Computed properties of Ta6C2N (P312)

Ta6C2N was built from Ta2N (P-31m) by replacing 66.7% of the N by C in an ordered pattern.

The geometry is from PBE (420 eV cutoff) under symmetry constraints. Values from the machine-learned potential MACE-MPA-0 follow a separate relaxation.

Computing times, on virtual CPUs of a shared Intel Xeon (Granite Rapids) server
Method | k-points | One run
PBE | 7×7×7 | 65 s on 1 CPU
MACE-MPA-0 | n/a | under 1 s on 1 CPU
One run is the wall time to compute the 9-atom cell from scratch, at fixed geometry with those k-points, plus any analysis of its bands, orbitals and charges, which differs between methods.

The density of states is a broadened average over interpolated bands, and can be 20% or more from the value at the Fermi level itself. The formation energy's elemental references include diamond-cubic C.

The crystal is trigonal (P312). Its primitive cell in extended XYZ format, in Å:
9
Lattice="5.3795 0 0 -2.6898 4.6588 0 0 0 4.9434" pbc="T T T"
N 2.69 1.553 2.472
C 0 3.106 2.472
C 0 0 0
Ta 1.788 3.09 3.717
Ta 4.472 1.565 3.717
Ta 1.809 0.004 3.717
Ta 0.908 1.565 1.227
Ta 3.591 3.09 1.227
Ta 3.571 0.004 1.227

Property | Method and value
Formation energy (eV/atom) | PBE gives −0.724, MACE-MPA-0 gives −0.685
Volume per atom (Å³) | PBE gives 13.77, MACE-MPA-0 gives 13.82
Bulk modulus (GPa) | PBE gives 275, MACE-MPA-0 gives 284
Density of states within 0.4 eV of E_F (states/eV per atom) | PBE gives 0.34
Shear modulus (GPa) | PBE gives 142, MACE-MPA-0 gives 110

It has no band gap in PBE, and the states at the Fermi level are mainly Ta d.

At 0 K, PBE finds no imaginary vibration at the zone centre. Its PBE energy of mixing from Ta2N and Ta2C in the P-31m structure is −14 meV/atom.